Crystal record: Hf3Zr2RuN6 (P3m1)

This crystal was modelled from Hf3Zr2TaN6 (P3m1; itself made from HfN by substitution) by replacing Ta by Ru.

How was it computed?
Structure relaxed by r2SCAN in our DFT code. Relaxed separately: the hybrid HSE06 (our DFT code), PBEsol (our DFT code) and the machine-learned potential PET-OMAD-S.

Computing times, on virtual CPUs of a shared AMD EPYC server
Method | k-points | One run
r2SCAN (our DFT code) | 11×11×2 | 83 s on 1 CPU
PBEsol (our DFT code) | 11×11×2 | 50 s on 1 CPU
rSCAN (VASP) | 11×11×2 | not given
HSE06 (our DFT code) | 10×10×2 | 2.4 min on 6 CPUs
HISS (our DFT code) | 10×10×2 | 2 min on 6 CPUs
PET-OMAD-S | n/a | under 1 s on 1 CPU
PBEsol+DMFT (w2dynamics) | 14×14×2 | not given
One run is the wall time to compute the 12-atom cell from scratch, at fixed geometry with those k-points, plus any analysis of its bands, orbitals and charges, which differs between methods. DMFT's k-points and times are for primitive cells, which can have fewer atoms, and one run covers its bands and all the iterations of its loop.

A machine-learned potential finds that this structure, once disturbed, distorts and gains at least 68 meV per atom. HSE06 tends to make a metal's bands too wide and its moments too large, so a GGA is often nearer to measurement. The density of states is a broadened average over interpolated bands, and can be 20% or more from the value at the Fermi level itself.

Where are the atoms?
The crystal is trigonal (P3m1). Its primitive cell in POSCAR format:
Hf3Zr2RuN6
1.0
3.1768 0 0
-1.5884 2.7512 0
0 0 16.3678
N Zr Hf Ru
6 2 3 1
Direct
0 0 0.0045
0 0 0.1681
0 0 0.3354
0 0 0.505
0 0 0.6708
0 0 0.8479
0.6667 0.3333 0.2505
0.3333 0.6667 0.4186
0.3333 0.6667 0.0848
0.6667 0.3333 0.5852
0.6667 0.3333 0.9101
0.3333 0.6667 0.7191

What does the calculation predict?
Property | Method and value
Formation energy (eV/atom) | r2SCAN gives −1.382, HSE06 gives −1.276, PBEsol gives −1.367, PET-OMAD-S gives −1.420
Volume per atom (Å³) | r2SCAN gives 11.92, HSE06 gives 11.92, PBEsol gives 11.51, PET-OMAD-S gives 11.42
Density of states within 0.4 eV of E_F (states/eV per atom) | r2SCAN gives 0.30, HSE06 gives 0.23, PBEsol gives 0.37
Highest phonon at Γ (cm⁻¹) | PBEsol gives 649, PET-OMAD-S gives 637

It has no band gap in r2SCAN, and the states at the Fermi level are mainly Ru d, N p and Hf d. It has none in HSE06 or HISS either. Dynamical mean-field theory (PBEsol+DMFT in w2dynamics; U = 4.8 eV and J = 0.62 eV on Ru d; a static U of 6 eV on N p) describes the paramagnet at 600 K. Such results depend on U and J, and some true Mott insulators stay metals. The paramagnet is a Fermi liquid. It has a mass enhancement of 1.1 and no large unscreened d moment.

What is known of its stability?
At 0 K, r2SCAN finds a vibration that is very soft or unstable.